Magnetic moments of Ca3BiCoO6 (R-3c)

The starting structure is that of Sr3ScRhO6 (R-3c), with Rh replaced by Co, Sc replaced by Bi, and Sr replaced by Ca.

Method
VASP relaxed the atoms and the lattice in PBE+U, with PBE PAW potentials (O, Ca_pv, Co, Bi), a 520 eV cutoff, Gaussian smearing of 0.05 eV, U = 3.32 eV on Co d and 4×4×4 k-points along the computed cell's own vectors. r2SCAN was run once at that geometry, with no U, from the same starting spins. The spins are collinear and spin–orbit coupling is left out, so no moment has an orbital part. An atom's moment is the part within a sphere round it, so the atoms' moments needn't add up to the cell's.

Computing times, on virtual CPUs of a shared Intel Xeon server
Method | k-points | Work | Runs | Total CPU time
PBE+U (VASP) | 4×4×4 | 1 cell of 22 atoms, relaxed | 21 | 25 h
r2SCAN (VASP) | 4×4×4 | 1 cell of 22 atoms, fixed geometry | 1 | 47 min
A total includes any relaxation, mostly from another method's geometry, and further runs for band edges, spin states, other properties or references, whose cells and meshes can differ.

The PBE+U formation energy is against the pure elements, each relaxed by the same method but with no U on Co. It includes the fitted corrections of Wang et al. (2021) that the Materials Project uses: −0.687 eV for each O and −1.638 eV for each Co. In a test on known compounds, such values lay typically 0.05 eV per atom from measured enthalpies, and over 0.18 in one case of ten. It doesn't show whether the crystal is stable against other compounds.

Results
Net spin moment of the 22-atom cell: PBE+U gives 0.00 μB, r2SCAN gives 0.00 μB
Formation energy: PBE+U gives −2.436 eV/atom
Volume: PBE+U gives 12.87 Å³ per atom

In PBE+U the state given has no atom with a moment of 0.1 μB or more, and a gap at the computed k-points. Its spins started with sizes of 0.6 μB on Co. The crystal was first relaxed from a start with parallel spins, and one other pattern of signs was then tried at that geometry. That ended with much the same moments as the first. An order that wasn't tried may lie lower. The same was done from high starting moments on Co, which ended 34 meV per atom higher, with up to 2.7 μB on Co. The relaxation kept the symmetry of the atoms and their starting spins. Any distortions of under 0.02 Å were then averaged out.

Structure
The crystal is trigonal, R-3c (No. 167, hexagonal axes), with a = 9.259 Å, c = 11.438 Å. These and the sites are of the conventional cell, and the computed one has 22 atoms.

Element | Site | Position | Spin moment in PBE+U (μB) | Spin moment in r2SCAN (μB)
O | 36f | 0.1887, 0.1573, 0.0991 | 0.00 | 0.00
Ca | 18e | 0, 0.6273, 1/4 | 0.00 | 0.00
Co | 6b | 0, 0, 0 | 0.00 | 0.00
Bi | 6a | 0, 0, 1/4 | 0.00 | 0.00